Computed properties of BaCaBiPO6 (R3)

This crystal was built from Ca2BiSbO6 (R-3) by replacing 50% of the Ca by Ba in an ordered pattern, then replacing Sb by P.

Method
Structure relaxed by r2SCAN in our DFT code. Relaxed separately: the hybrid HSE06 (VASP), PBEsol (our DFT code) and the machine-learned potential MACE-MPA-0+D3(BJ).

Computing times, on virtual CPUs of a shared AMD EPYC server
Method | k-points | One run
r2SCAN (our DFT code) | 6×6×6 | 78 s on 1 CPU
PBEsol (our DFT code) | 6×6×6 | 48 s on 1 CPU
HSE06 (VASP) | 3×3×3 | not given
MACE-MPA-0+D3(BJ) | n/a | under 1 s on 1 CPU
One run is the wall time to compute the 10-atom cell from scratch, at fixed geometry with those k-points, plus any analysis of its bands, orbitals and charges, which differs between methods. Semilocal runs correct the energies, forces and stresses of HSE06 (VASP) for a coarse k-mesh, and a single run's time leaves them out.

Spin-orbit coupling is left out of the properties listed below, though the crystal holds Bi. The formation energy's elemental references include orthorhombic P. A static permittivity above about 25 can be sensitive to the pseudopotential for Ba. Programs then differ by 10 to 40%, and two that agree can share an error. The HSE06 k-mesh is coarse, which can put its gap about 0.05 eV off.

Structure
The crystal is trigonal (R3). Its primitive cell in extended XYZ format, in Å:
10
Lattice="2.8772 1.6611 4.5254 -2.8772 1.6611 4.5254 0 -3.3223 4.5254" pbc="T T T"
O -0.259 1.38 7.87
O 0.413 -1.367 5.829
O -1.066 -0.915 7.87
O 0.978 1.041 5.829
O 1.325 -0.465 7.87
O -1.39 0.326 5.829
Ba 0 0 3.376
Ca 0 0 9.907
P 0 0 6.768
Bi 0 0 13.522

Ca has 6 O at 2.47 to 2.52 Å.

Stability
At 0 K, r2SCAN finds no imaginary vibration at the zone centre.

Properties
Property | r2SCAN | HSE06 | PBEsol | MACE-MPA-0+D3(BJ)
Band gap (eV) | 3.22 | 4.03 | 2.74 | n/a
Formation energy (eV/atom) | −2.263 | −2.156 | −2.202 | −2.318
Volume per atom (Å³) | 12.98 | 12.85 | 12.83 | 13.13
Mean static permittivity | 47.4 | n/a | 40.0 | n/a
Bulk modulus (GPa) | n/a | n/a | 136 | 119
Harmonic-mean hole mass (m_e) | 1.65 | 1.33 | 1.67 | n/a

In r2SCAN the gap is indirect; the valence edge is mainly O p.